Relaxed structures from a DFT study of Ga on Si's site in SiC (F-43m)

They can include metastable forms, forms that only their symmetry keeps from distorting, and reference structures, such as a clean host or a free molecule. Many lattices were held, and may come from another functional.

A supercell with the defect (32 C, 1 Ga and 31 Si atoms, charge -1), relaxed in r2SCAN:
64
Lattice="0 8.7081 0 -8.7081 0 0 0 0 8.7081" pbc="T T T"
Si -6.528 2.18 0.015
Si -2.178 6.53 0.015
C -3.265 1.088 1.089
C -5.434 3.274 1.089
C -1.089 3.263 1.089
C -7.62 5.443 1.089
C -3.276 5.432 1.089
C -5.445 7.619 1.089
C -7.558 1.15 1.152
C -1.152 7.556 1.152
Si -6.528 0.016 2.178
Si -8.692 2.18 2.178
Si -4.352 2.177 2.175
Si -6.531 4.356 2.175
Si -2.175 4.354 2.175
Si -4.354 6.533 2.175
Si -0.015 6.53 2.178
Si -2.178 8.693 2.178
C -5.434 1.088 3.276
C -1.089 1.088 3.265
C -7.621 3.274 3.276
C -3.267 3.265 3.267
C -5.443 5.442 3.267
C -1.089 5.432 3.276
C -7.62 7.619 3.265
C -3.276 7.619 3.276
Si -8.707 0.001 4.353
Si -4.353 0.001 4.353
Si -6.531 2.177 4.354
Si -2.175 2.177 4.352
Si -8.707 4.355 4.353
Si -4.353 4.355 4.353
Si -6.531 6.533 4.352
Si -2.175 6.533 4.354
C -7.62 1.088 5.445
C -3.276 1.088 5.434
C -5.443 3.265 5.443
C -1.089 3.274 5.434
C -7.621 5.432 5.434
C -3.267 5.442 5.443
C -5.434 7.619 5.434
C -1.089 7.619 5.445
Si -2.178 0.016 6.528
Si -4.354 2.177 6.531
Si -0.015 2.18 6.528
Si -6.531 4.354 6.531
Si -2.175 4.356 6.531
Si -8.692 6.53 6.528
Si -4.352 6.533 6.531
Si -6.528 8.693 6.528
C -5.445 1.088 7.62
C -1.152 1.15 7.558
C -7.62 3.263 7.62
C -3.276 3.274 7.621
C -5.434 5.432 7.621
C -1.089 5.443 7.62
C -7.558 7.556 7.558
C -3.265 7.619 7.62
Ga -8.707 0.001 8.707
Si -4.353 0.001 8.707
Si -2.178 2.18 8.692
Si -8.707 4.355 8.707
Si -4.353 4.355 8.707
Si -6.528 6.53 8.692

A supercell with the defect (108 C, 1 Ga and 107 Si atoms, charge -1), relaxed in r2SCAN:
216
Lattice="0 13.0622 0 -13.0622 0 0 0 0 13.0622" pbc="T T T"
Si -8.714 0 0
Si -4.348 0 0
Ga 0 0 0
Si -10.883 2.18 0.016
Si -6.531 2.177 0
Si 0 4.349 0
Si -8.704 4.358 0.002
Si -10.885 6.531 0
Si -6.531 6.531 0
Si -2.177 6.531 0
Si -4.358 8.704 0.002
Si 0 8.714 0
Si -6.531 10.886 0
Si -2.18 10.883 0.016
C -7.62 1.089 1.089
C -3.265 1.089 1.089
C -9.782 3.28 1.09
C -5.444 3.267 1.089
C -1.089 3.264 1.089
C -11.973 5.443 1.089
C -7.616 5.446 1.089
C -3.267 5.443 1.089
C -9.796 7.619 1.089
C -5.446 7.616 1.089
C -1.089 7.619 1.089
C -11.974 9.798 1.089
C -7.619 9.795 1.089
C -3.28 9.782 1.089
C -9.798 11.973 1.089
C -5.443 11.973 1.089
C -11.909 1.153 1.153
C -1.154 11.909 1.154
Si -10.882 0.016 2.18
Si -6.531 0 2.177
Si -13.046 2.18 2.18
Si -8.708 2.179 2.179
Si -4.35 2.174 2.174
Si -10.883 4.355 2.179
Si -6.53 4.355 2.177
Si -2.174 4.35 2.174
Si -8.708 6.532 2.177
Si -4.354 6.531 2.177
Si 0 6.531 2.177
Si -10.888 8.712 2.174
Si -6.531 8.708 2.177
Si -2.179 8.708 2.179
Si -8.712 10.888 2.174
Si -4.354 10.883 2.179
Si -0.016 10.883 2.18
Si -2.18 13.047 2.18
C -9.782 1.089 3.281
C -5.443 1.089 3.267
C -1.089 1.089 3.265
C -11.973 3.28 3.281
C -7.617 3.268 3.268
C -3.266 3.266 3.266
C -9.794 5.445 3.268
C -5.443 5.443 3.267
C -1.089 5.443 3.267
C -11.973 7.619 3.267
C -7.62 7.62 3.267
C -3.268 7.617 3.268
C -9.796 9.796 3.266
C -5.445 9.794 3.268
C -1.089 9.782 3.28
C -11.974 11.974 3.265
C -7.619 11.973 3.267
C -3.28 11.973 3.28
Si 0 0 4.348
Si -8.704 0.002 4.358
Si -10.883 2.179 4.354
Si -6.53 2.177 4.354
Si -2.174 2.174 4.35
Si -13.06 4.359 4.358
Si -8.708 4.355 4.355
Si -4.353 4.353 4.353
Si -10.885 6.532 4.354
Si -6.531 6.531 4.354
Si -2.177 6.531 4.354
Si -8.709 8.709 4.353
Si -4.354 8.708 4.354
Si -0.002 8.704 4.358
Si -10.888 10.888 4.35
Si -6.531 10.885 4.354
Si -2.179 10.883 4.354
Si -4.358 13.06 4.358
C -11.973 1.089 5.443
C -7.616 1.089 5.447
C -3.267 1.089 5.443
C -9.794 3.268 5.445
C -5.443 3.267 5.443
C -1.089 3.267 5.444
C -11.973 5.446 5.447
C -7.619 5.443 5.443
C -3.267 5.443 5.443
C -9.796 7.619 5.443
C -5.443 7.619 5.443
C -1.089 7.616 5.446
C -11.973 9.795 5.443
C -7.62 9.795 5.443
C -3.268 9.794 5.445
C -9.796 11.973 5.444
C -5.446 11.973 5.446
C -1.089 11.973 5.443
Si -10.885 0 6.531
Si -6.531 0 6.531
Si -2.177 0 6.531
Si -8.708 2.177 6.532
Si -4.354 2.177 6.53
Si 0 2.177 6.531
Si -10.885 4.354 6.532
Si -6.531 4.354 6.531
Si -2.177 4.355 6.53
Si -8.708 6.531 6.531
Si -4.354 6.531 6.531
Si 0 6.531 6.531
Si -10.885 8.708 6.53
Si -6.531 8.708 6.531
Si -2.177 8.708 6.531
Si -8.708 10.885 6.53
Si -4.354 10.885 6.531
Si 0 10.886 6.531
C -9.796 1.089 7.619
C -5.447 1.089 7.616
C -1.089 1.089 7.62
C -11.973 3.267 7.619
C -7.62 3.267 7.62
C -3.268 3.268 7.617
C -9.796 5.442 7.62
C -5.443 5.443 7.619
C -1.089 5.446 7.616
C -11.973 7.616 7.616
C -7.619 7.619 7.619
C -3.267 7.62 7.62
C -9.794 9.794 7.617
C -5.443 9.795 7.62
C -1.089 9.795 7.619
C -11.973 11.973 7.62
C -7.616 11.973 7.616
C -3.267 11.973 7.619
Si -4.358 0.002 8.704
Si 0 0 8.714
Si -10.888 2.174 8.712
Si -6.532 2.177 8.708
Si -2.179 2.179 8.708
Si -8.709 4.353 8.709
Si -4.355 4.355 8.708
Si -0.002 4.358 8.704
Si -10.885 6.531 8.708
Si -6.531 6.531 8.708
Si -2.177 6.532 8.708
Si -13.06 8.704 8.704
Si -8.708 8.708 8.708
Si -4.353 8.709 8.709
Si -10.883 10.883 8.708
Si -6.53 10.885 8.708
Si -2.174 10.888 8.712
Si -8.704 13.06 8.704
C -11.974 1.088 9.798
C -7.619 1.089 9.796
C -3.281 1.089 9.782
C -9.797 3.266 9.797
C -5.445 3.268 9.794
C -1.09 3.28 9.782
C -11.973 5.443 9.796
C -7.62 5.442 9.796
C -3.268 5.445 9.794
C -9.794 7.617 9.794
C -5.443 7.619 9.796
C -1.089 7.619 9.796
C -11.973 9.782 9.782
C -7.617 9.794 9.794
C -3.266 9.796 9.796
C -9.782 11.973 9.782
C -5.444 11.973 9.796
C -1.089 11.973 9.798
Si -6.531 0 10.885
Si -2.18 0.016 10.882
Si -8.712 2.174 10.888
Si -4.354 2.179 10.883
Si -0.016 2.18 10.883
Si -10.888 4.35 10.888
Si -6.532 4.354 10.885
Si -2.179 4.355 10.883
Si -8.708 6.531 10.885
Si -4.354 6.532 10.885
Si 0 6.531 10.885
Si -10.883 8.708 10.883
Si -6.53 8.708 10.885
Si -2.174 8.712 10.888
Si -13.046 10.883 10.882
Si -8.708 10.883 10.883
Si -4.35 10.888 10.888
Si -10.883 13.046 10.883
C -1.153 1.153 11.909
C -11.909 11.909 11.909
C -9.798 1.088 11.974
C -5.443 1.089 11.973
C -11.974 3.264 11.974
C -7.619 3.267 11.973
C -3.281 3.28 11.973
C -9.796 5.443 11.973
C -5.447 5.446 11.973
C -1.089 5.443 11.973
C -11.973 7.619 11.973
C -7.616 7.616 11.973
C -3.267 7.619 11.973
C -9.782 9.782 11.973
C -5.443 9.795 11.973
C -1.089 9.798 11.974
C -7.62 11.973 11.973
C -3.265 11.974 11.974
Si -2.18 2.18 13.046
Si -10.882 10.883 13.046
Si -4.358 4.359 13.06
Si -8.704 8.704 13.06

A supercell with the defect (32 C, 1 Ga and 31 Si atoms, charge -1), relaxed in HSE06 with r2SCAN's correction to the forces for the k-mesh:
64
Lattice="0 8.6873 0 -8.6873 0 0 0 0 8.6873" pbc="T T T"
Si -6.512 2.175 0.014
Si -2.174 6.514 0.014
C -7.54 1.148 1.15
C -3.257 1.085 1.087
C -5.421 3.267 1.087
C -1.087 3.255 1.087
C -7.602 5.43 1.087
C -3.269 5.419 1.087
C -1.15 7.538 1.15
C -5.432 7.6 1.087
Si -6.512 0.016 2.174
Si -8.671 2.175 2.174
Si -4.342 2.172 2.17
Si -6.515 4.346 2.17
Si -2.17 4.344 2.17
Si -4.344 6.517 2.17
Si -0.014 6.514 2.174
Si -2.174 8.673 2.174
C -5.421 1.085 3.269
C -1.087 1.085 3.257
C -7.602 3.267 3.269
C -3.259 3.257 3.259
C -5.43 5.428 3.259
C -1.087 5.419 3.269
C -7.602 7.6 3.257
C -3.269 7.6 3.269
Si -8.686 0.001 4.343
Si -4.343 0.001 4.343
Si -6.515 2.172 4.344
Si -2.17 2.172 4.342
Si -8.686 4.345 4.343
Si -4.343 4.345 4.343
Si -6.515 6.517 4.342
Si -2.17 6.517 4.344
C -7.602 1.085 5.432
C -3.269 1.085 5.421
C -5.43 3.257 5.43
C -1.087 3.267 5.421
C -7.602 5.419 5.421
C -3.259 5.428 5.43
C -5.421 7.6 5.421
C -1.087 7.6 5.432
Si -2.174 0.016 6.512
Si -4.344 2.172 6.515
Si -0.014 2.175 6.512
Si -6.515 4.344 6.515
Si -2.17 4.346 6.515
Si -8.671 6.514 6.512
Si -4.342 6.517 6.515
Si -6.512 8.673 6.512
C -1.15 1.148 7.54
C -7.54 7.538 7.54
C -5.432 1.085 7.602
C -7.602 3.255 7.602
C -3.269 3.267 7.602
C -5.421 5.419 7.602
C -1.087 5.43 7.602
C -3.257 7.6 7.602
Ga -8.686 0.001 8.686
Si -4.343 0.001 8.686
Si -2.174 2.175 8.671
Si -8.686 4.345 8.686
Si -4.343 4.345 8.686
Si -6.512 6.514 8.671

A supercell with the defect (32 C, 1 Ga and 31 Si atoms, charge -1), relaxed in PBEsol with r2SCAN's correction to the forces for the k-mesh:
64
Lattice="0 8.7165 0 -8.7165 0 0 0 0 8.7165" pbc="T T T"
Si -6.534 2.182 0.014
Si -4.357 4.359 -0.001
Si -2.18 6.536 0.014
C -3.268 1.089 1.091
C -5.439 3.277 1.091
C -1.091 3.266 1.091
C -7.628 5.448 1.091
C -3.279 5.438 1.09
C -5.45 7.626 1.091
C -7.568 1.148 1.15
C -1.15 7.566 1.15
Si -6.534 0.016 2.18
Si -8.701 2.182 2.18
Si -4.357 2.179 2.177
Si -6.537 4.36 2.177
Si -2.177 4.359 2.177
Si -4.358 6.539 2.177
Si -0.014 6.536 2.18
Si -2.18 8.703 2.18
C -5.439 1.089 3.279
C -1.091 1.089 3.268
C -7.628 3.277 3.279
C -3.27 3.268 3.27
C -5.449 5.447 3.27
C -1.09 5.438 3.279
C -7.628 7.626 3.268
C -3.279 7.626 3.279
Si -8.716 0.001 4.357
Si -4.357 0.001 4.357
Si -6.537 2.179 4.358
Si -2.177 2.179 4.357
Si -4.357 4.359 4.357
Si 0.001 4.359 4.357
Si -6.537 6.539 4.357
Si -2.177 6.539 4.358
C -3.279 1.089 5.439
C -5.449 3.268 5.449
C -1.091 3.277 5.439
C -7.628 5.437 5.439
C -3.27 5.447 5.449
C -5.439 7.626 5.439
C -7.628 1.089 5.45
C -1.091 7.626 5.45
Si -2.18 0.016 6.534
Si -4.358 2.179 6.537
Si -0.014 2.182 6.534
Si -6.537 4.358 6.537
Si -2.177 4.36 6.537
Si -8.701 6.536 6.534
Si -4.357 6.539 6.537
Si -6.534 8.703 6.534
C -5.45 1.089 7.628
C -1.15 1.148 7.568
C -7.628 3.266 7.628
C -3.279 3.277 7.628
C -5.439 5.437 7.628
C -1.091 5.448 7.628
C -7.568 7.566 7.568
C -3.268 7.626 7.628
Ga -8.715 0.001 8.715
Si -4.357 0.001 8.716
Si -2.18 2.182 8.701
Si -8.716 4.359 8.716
Si -6.534 6.536 8.701
